Relaxed structures: GeS2

In GeS2, one Ge atom in 8 was replaced by Mg or Ru. All runs used one cell of 24 atoms, in which the atoms and the lattice relaxed.

Mg substituting for Ge in GeS2 (P42/nmc), 1 in 8, relaxed in r2SCAN+D3(BJ) (VASP):
{"group": "I-4m2", "cell": {"a": 6.935, "c": 22.203}, "sites": [["Ge", "2b", 0, 0, 0.5], ["Ge", "4f", 0, 0.5, 0.0108], ["Ge", "8h", 0.2496, 0.2504, 0.75], ["Mg", "2a", 0, 0, 0], ["S", "8i", 0, 0.2502, 0.3133], ["S", "8i", 0, 0.2505, 0.8138], ["S", "8i", 0, 0.2559, 0.0712], ["S", "8i", 0, 0.2579, 0.5602]]}

Mg substituting for Ge in GeS2 (P42/nmc), 1 in 8, relaxed in rev-vdW-DF2 (VASP):
{"group": "I-4m2", "cell": {"a": 6.985, "c": 21.926}, "sites": [["Ge", "2b", 0, 0, 0.5], ["Ge", "4f", 0, 0.5, 0.0109], ["Ge", "8h", 0.2496, 0.2504, 0.75], ["Mg", "2a", 0, 0, 0], ["S", "8i", 0, 0.2506, 0.8157], ["S", "8i", 0, 0.2507, 0.3151], ["S", "8i", 0, 0.2552, 0.0729], ["S", "8i", 0, 0.2577, 0.562]]}

Ru substituting for Ge in GeS2 (P42/nmc), 1 in 8, spin-polarized, relaxed in r2SCAN+D3(BJ) (VASP):
{"group": "I-4m2", "cell": {"a": 6.955, "c": 21.701}, "sites": [["Ge", "2b", 0, 0, 0.5], ["Ge", "4f", 0, 0.5, 0.0037], ["Ge", "8h", 0.25, 0.25, 0.25], ["Ru", "2a", 0, 0, 0], ["S", "8i", 0, 0.2402, 0.0667], ["S", "8i", 0, 0.2499, 0.8146], ["S", "8i", 0, 0.2503, 0.3148], ["S", "8i", 0, 0.2528, 0.5632]]}

Ru substituting for Ge in GeS2 (P42/nmc), 1 in 8, spin-polarized, relaxed in rev-vdW-DF2 (VASP) (doubtful):
{"group": "I-4m2", "cell": {"a": 7.017, "c": 21.495}, "sites": [["Ge", "2b", 0, 0, 0.5], ["Ge", "4f", 0, 0.5, 0.0006], ["Ge", "8h", 0.2498, 0.2502, 0.25], ["Ru", "2a", 0, 0, 0], ["S", "8i", 0, 0.2416, 0.0655], ["S", "8i", 0, 0.2491, 0.5665], ["S", "8i", 0, 0.2498, 0.8161], ["S", "8i", 0, 0.2502, 0.3165]]}
